Crystal record: Al5NAs2PSb (Cm)

This crystal was derived from Al5NAs3Sb (Cm; itself made from AlAs by substitution) by replacing 33.3% of the As by P in an ordered pattern.

How was it computed?
Our DFT code relaxed the cell in r2SCAN, with our DFT code's soft PAW datasets, plane waves to 500 eV, Gaussian smearing of 0.1 eV. A copy was also relaxed with PBEsol (our DFT code) and the machine-learned potential SevenNet-l3i5.

Computing times, on virtual CPUs of a shared AMD EPYC server
Method | k-points | One run
r2SCAN (our DFT code) | 9×7×9 | 4.7 min on 1 CPU
PBEsol (our DFT code) | 9×7×9 | 2.5 min on 1 CPU
LAK (VASP) | 9×7×9 | not given
mTASK (VASP) | 9×7×9 | not given
HSE06 (our DFT code) | 9×7×9 | 93 s on 12 CPUs
SevenNet-l3i5 | n/a | under 1 s on 1 CPU
One run is the wall time to compute the 10-atom cell from scratch, at fixed geometry with those k-points, plus any analysis of its bands, orbitals and charges, which differs between methods.

The formation energy's elemental references include orthorhombic P.

Where are the atoms?
The crystal is monoclinic (Cm). Its primitive cell in extended XYZ format, in Å:
10
Lattice="0 3.8573 0 -1.4636 0 5.1967 10.1182 -1.9286 0.0675" pbc="T T T"
N 7.018 1.929 3.439
Al 8.327 1.929 4.823
Al 5.246 1.929 4.165
Al 1.383 1.929 3.135
Al 7.263 0 2.523
Al 3.758 0 1.061
P 3.609 1.929 2.415
As 6.097 0 0.345
As 0.69 0 4.42
Sb 9.634 0 1.363

What does the calculation predict?
Property | Method and value
Formation energy (eV/atom) | r2SCAN gives −0.565, PBEsol gives −0.426, SevenNet-l3i5 gives −0.443
Volume per atom (Å³) | r2SCAN gives 20.32, PBEsol gives 20.15, SevenNet-l3i5 gives 20.78
Bulk modulus (GPa) | SevenNet-l3i5 gives 71

It has no band gap in r2SCAN. It has none in HSE06 either.

What is known of its stability?
At 0 K, r2SCAN finds no imaginary vibration at the zone centre.